Relaxed structures: NaMgAs

Biaxial strain was applied to NaMgAs in the (001) plane. Positive strain is tensile. The atoms and the rest of the lattice relaxed, so that the only stress is the imposed one.

NaMgAs (P4/nmm), relaxed in LDA (GPAW):
{"group": "P4/nmm", "origin": 2, "cell": {"a": 4.319, "c": 7.009}, "sites": [["As", "2c", 0.25, 0.25, 0.2195], ["Mg", "2a", 0.25, 0.75, 0], ["Na", "2c", 0.25, 0.25, 0.6334]]}

NaMgAs (P4/nmm), -2% biaxial strain in the (001) plane, relaxed in PBEsol (VASP):
{"group": "P4/nmm", "origin": 2, "cell": {"a": 4.288, "c": 7.202}, "sites": [["As", "2c", 0.25, 0.25, 0.2207], ["Mg", "2a", 0.25, 0.75, 0], ["Na", "2c", 0.25, 0.25, 0.634]]}

NaMgAs (P4/nmm), -2% biaxial strain in the (001) plane, relaxed in LDA (GPAW):
{"group": "P4/nmm", "origin": 2, "cell": {"a": 4.233, "c": 7.091}, "sites": [["As", "2c", 0.25, 0.25, 0.2221], ["Mg", "2a", 0.25, 0.75, 0], ["Na", "2c", 0.25, 0.25, 0.6334]]}

NaMgAs (P4/nmm), -1% biaxial strain in the (001) plane, relaxed in PBEsol (VASP):
{"group": "P4/nmm", "origin": 2, "cell": {"a": 4.332, "c": 7.161}, "sites": [["As", "2c", 0.25, 0.25, 0.2194], ["Mg", "2a", 0.25, 0.75, 0], ["Na", "2c", 0.25, 0.25, 0.634]]}

NaMgAs (P4/nmm), -1% biaxial strain in the (001) plane, relaxed in LDA (GPAW):
{"group": "P4/nmm", "origin": 2, "cell": {"a": 4.276, "c": 7.051}, "sites": [["As", "2c", 0.25, 0.25, 0.2209], ["Mg", "2a", 0.25, 0.75, 0], ["Na", "2c", 0.25, 0.25, 0.6334]]}

NaMgAs (P4/nmm), +1% biaxial strain in the (001) plane, relaxed in PBEsol (VASP):
{"group": "P4/nmm", "origin": 2, "cell": {"a": 4.42, "c": 7.075}, "sites": [["As", "2c", 0.25, 0.25, 0.2165], ["Mg", "2a", 0.25, 0.75, 0], ["Na", "2c", 0.25, 0.25, 0.6338]]}

NaMgAs (P4/nmm), +1% biaxial strain in the (001) plane, relaxed in LDA (GPAW):
{"group": "P4/nmm", "origin": 2, "cell": {"a": 4.362, "c": 6.966}, "sites": [["As", "2c", 0.25, 0.25, 0.218], ["Mg", "2a", 0.25, 0.75, 0], ["Na", "2c", 0.25, 0.25, 0.6334]]}

NaMgAs (P4/nmm), +2% biaxial strain in the (001) plane, relaxed in PBEsol (VASP):
{"group": "P4/nmm", "origin": 2, "cell": {"a": 4.463, "c": 7.029}, "sites": [["As", "2c", 0.25, 0.25, 0.2149], ["Mg", "2a", 0.25, 0.75, 0], ["Na", "2c", 0.25, 0.25, 0.6337]]}

NaMgAs (P4/nmm), +2% biaxial strain in the (001) plane, relaxed in LDA (GPAW):
{"group": "P4/nmm", "origin": 2, "cell": {"a": 4.405, "c": 6.921}, "sites": [["As", "2c", 0.25, 0.25, 0.2163], ["Mg", "2a", 0.25, 0.75, 0], ["Na", "2c", 0.25, 0.25, 0.6335]]}

NaMgAs (P4/nmm), +2% biaxial strain in the (001) plane, other dimensions held, relaxed in PBEsol (VASP):
{"group": "P4/nmm", "origin": 2, "cell": {"a": 4.463, "c": 7.119}, "sites": [["As", "2c", 0.25, 0.25, 0.2141], ["Mg", "2a", 0.25, 0.75, 0], ["Na", "2c", 0.25, 0.25, 0.6331]]}

NaMgAs (P4/nmm), +2% biaxial strain in the (001) plane, other dimensions held, relaxed in LDA (GPAW):
{"group": "P4/nmm", "origin": 2, "cell": {"a": 4.405, "c": 7.01}, "sites": [["As", "2c", 0.25, 0.25, 0.2155], ["Mg", "2a", 0.25, 0.75, 0], ["Na", "2c", 0.25, 0.25, 0.6326]]}
